Relaxed structures from a DFT study of Ga on B's site in BP (F-43m)

They can include metastable forms and reference structures, such as a clean host or a free molecule. Learned potentials proposed many of the starting structures, and made any amorphous part.

A periodic cell (B26GaP27), relaxed in r2SCAN:
54
Lattice="-6.8043 0 6.8043 0 6.8043 6.8043 -6.8043 6.8043 0" pbc="T T T"
B -2.292 2.295 0.002
B -4.512 4.512 0.002
B -4.536 2.268 2.273
B -6.803 4.514 2.298
B -2.267 4.538 2.273
B -9.095 6.805 2.299
B -4.513 6.806 2.299
B -6.804 9.097 2.298
P -3.402 3.403 3.401
P -5.671 5.673 3.402
P -7.936 7.938 3.402
B -6.811 2.297 4.515
B -9.07 4.54 4.542
B -4.536 4.538 4.542
B -6.804 6.805 4.544
B -9.072 9.073 4.542
B -4.538 9.071 4.542
P -5.672 3.405 5.67
P -7.937 5.672 5.669
P -3.402 5.674 5.67
P -10.206 7.937 5.67
P -5.67 7.939 5.669
P -7.936 10.206 5.67
B -6.804 4.54 6.81
B -9.07 6.805 6.81
B -4.537 6.805 6.809
B -11.313 9.102 6.814
B -6.804 9.071 6.81
B -9.098 11.314 6.814
P -7.936 3.405 7.934
P -10.205 5.673 7.934
P -5.67 5.672 7.935
P -7.937 7.938 7.935
P -3.402 7.937 7.934
P -10.206 10.208 7.924
P -5.672 10.206 7.934
P -12.362 8.054 8.054
P -8.049 12.361 8.054
B -4.536 4.539 9.074
B -6.804 6.805 9.075
B -9.07 9.072 9.075
P -7.935 5.674 10.204
P -10.206 7.931 10.202
P -5.672 7.937 10.204
P -12.481 10.207 10.202
P -7.93 10.208 10.202
P -10.205 12.484 10.202
B -9.099 6.814 11.318
B -13.601 11.314 11.32
B -11.312 13.601 11.318
P -8.064 8.068 12.35
P -12.348 12.347 12.35
P -10.206 10.207 12.476
Ga -6.803 6.806 13.593

A periodic cell (B26GaP27, charge +1, atomic moments summing to 0.7 μB), relaxed in r2SCAN:
54
Lattice="-6.8043 0 6.8043 0 6.8043 6.8043 -6.8043 6.8043 0" pbc="T T T"
B -2.293 0.004 2.291
B -0.006 2.292 2.29
B -6.802 4.512 2.29
B -2.27 4.536 2.268
B -4.515 6.801 2.291
P -3.404 3.402 3.404
P -5.673 5.672 3.409
P -7.939 7.936 3.409
B -2.27 2.268 4.536
B -9.073 4.539 4.535
B -4.538 4.535 4.536
B -6.806 6.804 4.537
B -4.54 9.071 4.535
P -5.677 3.406 5.671
P -7.94 5.671 5.672
P -3.406 5.675 5.671
P -10.206 7.934 5.671
P -5.672 7.938 5.671
P -7.936 10.203 5.671
B -4.518 2.29 6.793
B -6.807 4.539 6.803
B -2.29 4.514 6.792
B -9.072 6.803 6.803
B -4.54 6.805 6.803
B -6.805 9.069 6.803
B -4.512 11.314 6.802
P -7.939 3.406 7.936
P -10.206 5.671 7.936
P -5.674 5.672 7.936
P -7.938 7.936 7.936
P -3.406 7.937 7.936
P -10.208 10.207 7.939
P -5.673 10.203 7.936
P -12.363 8.055 8.073
P -8.054 12.358 8.073
B -4.541 4.54 9.066
B -6.806 6.804 9.068
B -9.071 9.069 9.066
B -4.538 9.072 9.072
P -7.938 5.673 10.204
P -10.207 7.934 10.208
P -5.675 7.935 10.204
P -12.481 10.207 10.207
P -7.936 10.206 10.207
P -10.21 12.48 10.208
B -6.802 4.509 11.311
B -9.102 6.809 11.309
B -4.511 6.8 11.31
B -6.811 9.1 11.311
P -8.07 8.072 12.354
P -12.347 12.341 12.354
P -10.209 10.207 12.48
Ga -6.807 6.804 13.583
B -9.1 9.1 13.606

A periodic cell (B63GaP64), relaxed in r2SCAN:
128
Lattice="-9.0723 0 9.0723 0 9.0723 9.0723 -9.0723 9.0723 0" pbc="T T T"
Ga 0 0.001 0
B -4.537 2.269 2.268
B -6.804 4.536 2.268
B -2.268 4.537 2.268
B -4.537 6.805 2.268
P -3.402 3.402 3.403
P -5.67 5.67 3.403
P -7.94 7.94 3.403
P -10.205 10.205 3.405
B -6.804 2.269 4.535
B -2.268 2.268 4.537
B -9.074 4.537 4.536
B -4.536 4.537 4.537
B -11.341 6.804 4.54
B -6.805 6.806 4.536
B -2.268 6.805 4.536
B -9.072 9.072 4.539
B -6.805 11.34 4.539
P -5.67 3.401 5.671
P -7.937 5.669 5.668
P -3.402 5.67 5.671
P -10.206 7.937 5.673
P -5.668 7.937 5.668
P -12.476 10.206 5.668
P -7.939 10.206 5.673
P -10.207 12.476 5.668
B -11.341 4.54 6.804
B -6.805 4.537 6.804
B -13.604 6.804 6.803
B -9.07 6.803 6.803
B -4.536 6.806 6.805
B -11.341 9.074 6.803
B -6.804 9.071 6.803
B -13.607 11.34 6.805
B -9.075 11.341 6.803
B -4.54 11.341 6.804
B -11.339 13.608 6.805
B -6.804 13.603 6.804
P -7.94 3.405 7.94
P -10.206 5.673 7.938
P -5.668 5.669 7.936
P -12.472 7.938 7.939
P -7.937 7.937 7.938
P -3.404 7.94 7.94
P -14.739 10.206 7.94
P -10.207 10.206 7.938
P -5.673 10.206 7.939
P -12.476 12.476 7.937
P -7.939 12.471 7.939
P -10.206 14.741 7.939
B -13.609 4.538 9.07
B -9.072 4.54 9.072
B -4.536 4.537 9.073
B -11.341 6.804 9.074
B -6.803 6.803 9.07
B -13.605 9.073 9.072
B -9.072 9.072 9.071
B -4.54 9.072 9.072
B -11.341 11.341 9.07
B -6.804 11.341 9.075
B -15.838 11.38 9.078
B -9.073 13.606 9.072
B -11.379 15.838 9.079
P -10.205 3.406 10.205
P -12.476 5.669 10.207
P -7.938 5.673 10.206
P -14.74 7.94 10.205
P -10.205 7.938 10.206
P -5.673 7.938 10.206
P -12.471 10.205 10.206
P -7.939 10.205 10.206
P -3.406 10.205 10.205
P -14.721 12.495 10.204
P -10.206 12.471 10.206
P -5.668 12.476 10.206
P -12.495 14.722 10.205
P -7.939 14.74 10.206
P -16.882 10.337 10.335
P -10.338 16.881 10.338
B -6.804 4.539 11.34
B -9.074 6.803 11.341
B -4.541 6.804 11.341
B -11.34 9.07 11.341
B -6.804 9.074 11.341
B -13.605 11.34 11.34
B -9.07 11.341 11.341
B -11.341 13.604 11.341
B -15.839 9.08 11.378
B -18.139 11.379 11.379
B -9.079 15.839 11.378
B -11.38 18.14 11.379
P -10.208 5.669 12.476
P -12.476 7.938 12.476
P -7.939 7.938 12.472
P -14.722 10.204 12.494
P -10.206 10.206 12.472
P -5.668 10.206 12.476
P -17.014 12.495 12.495
P -12.474 12.472 12.473
P -7.938 12.476 12.476
P -14.743 14.742 12.473
P -10.205 14.722 12.494
P -12.495 17.012 12.495
B -9.071 4.538 13.609
B -6.803 6.804 13.603
B -13.608 9.074 13.608
B -9.072 9.072 13.605
B -11.34 11.341 13.604
B -13.609 13.607 13.608
B -13.609 18.142 13.609
P -10.205 7.94 14.74
P -12.495 10.205 14.722
P -7.939 10.206 14.739
P -14.744 12.472 14.743
P -10.204 12.495 14.722
P -17.011 14.723 14.723
P -12.473 14.742 14.743
P -14.723 17.012 14.723
B -11.378 9.08 15.839
B -9.078 11.379 15.838
B -18.139 15.839 15.838
B -15.838 18.141 15.837
P -10.335 10.336 16.883
P -16.879 16.881 16.878
P -12.495 12.495 17.013
P -14.723 14.723 17.011
B -11.379 11.379 18.14
B -15.839 15.839 18.139

A periodic cell (B26GaP27), relaxed in HSE06:
54
Lattice="-6.8043 0 6.8043 0 6.8043 6.8043 -6.8043 6.8043 0" pbc="T T T"
B -2.293 2.296 0.004
B -4.51 4.511 0.004
B -4.536 2.268 2.273
B -6.801 4.512 2.3
B -2.266 4.539 2.273
B -9.096 6.807 2.3
B -4.511 6.804 2.3
B -6.806 9.099 2.3
P -3.401 3.403 3.399
P -5.671 5.673 3.402
P -7.936 7.938 3.402
B -6.809 2.298 4.514
B -9.07 4.539 4.542
B -4.535 4.538 4.543
B -11.312 6.799 4.513
B -6.804 6.806 4.544
B -9.072 9.073 4.543
B -4.537 9.072 4.542
B -6.799 11.313 4.514
P -5.672 3.406 5.67
P -7.938 5.672 5.667
P -3.402 5.674 5.67
P -10.205 7.937 5.67
P -5.669 7.939 5.667
P -7.935 10.205 5.67
B -6.804 4.541 6.809
B -9.07 6.805 6.809
B -4.537 6.805 6.809
B -11.313 9.102 6.813
B -6.803 9.07 6.809
B -9.098 11.313 6.814
P -7.936 3.406 7.933
P -10.205 5.674 7.934
P -5.669 5.672 7.935
P -7.938 7.939 7.935
P -3.402 7.937 7.934
P -10.206 10.207 7.923
P -5.671 10.205 7.933
P -12.356 8.061 8.062
P -8.056 12.354 8.062
B -4.536 4.538 9.075
B -6.804 6.805 9.074
B -9.071 9.073 9.075
P -7.935 5.674 10.202
P -10.206 7.931 10.202
P -5.672 7.936 10.203
P -12.481 10.207 10.202
P -7.93 10.208 10.202
P -10.205 12.484 10.202
B -9.1 6.812 11.317
P -8.072 8.076 12.342
P -12.34 12.339 12.342
P -10.206 10.207 12.476
Ga -6.804 6.805 13.594

A periodic cell (B26GaP27), relaxed in DD-RSH-CAM:
54
Lattice="-6.8043 0 6.8043 0 6.8043 6.8043 -6.8043 6.8043 0" pbc="T T T"
B -2.292 2.296 0.004
B -4.511 4.511 0.004
B -4.537 2.268 2.273
B -6.801 4.512 2.299
B -2.266 4.539 2.273
B -9.096 6.807 2.3
B -4.512 6.804 2.3
B -6.806 9.098 2.299
P -3.401 3.403 3.4
P -5.671 5.673 3.401
P -7.936 7.938 3.401
B -6.81 2.298 4.515
B -9.07 4.539 4.542
B -4.535 4.538 4.544
B -11.312 6.797 4.513
B -6.804 6.805 4.544
B -9.072 9.073 4.543
B -4.537 9.072 4.542
B -6.798 11.313 4.515
P -5.672 3.405 5.67
P -7.938 5.672 5.668
P -3.401 5.674 5.67
P -10.207 7.937 5.67
P -5.67 7.939 5.668
P -7.935 10.206 5.67
B -6.804 4.54 6.81
B -9.07 6.805 6.81
B -4.537 6.805 6.81
B -11.314 9.102 6.814
B -6.804 9.07 6.81
B -9.098 11.313 6.814
P -7.936 3.405 7.933
P -10.206 5.674 7.933
P -5.669 5.672 7.935
P -7.938 7.939 7.935
P -3.401 7.937 7.933
P -10.206 10.208 7.92
P -5.672 10.206 7.933
P -12.357 8.059 8.061
P -8.054 12.356 8.061
B -6.804 6.805 9.075
B -9.072 9.073 9.076
B -11.34 11.342 9.076
P -7.935 5.674 10.203
P -10.206 7.929 10.202
P -5.672 7.937 10.203
P -12.484 10.207 10.201
P -7.928 10.208 10.201
P -10.205 12.486 10.202
B -9.1 6.813 11.318
P -8.072 8.076 12.342
P -12.34 12.339 12.342
P -10.206 10.207 12.477
Ga -6.804 6.805 13.592
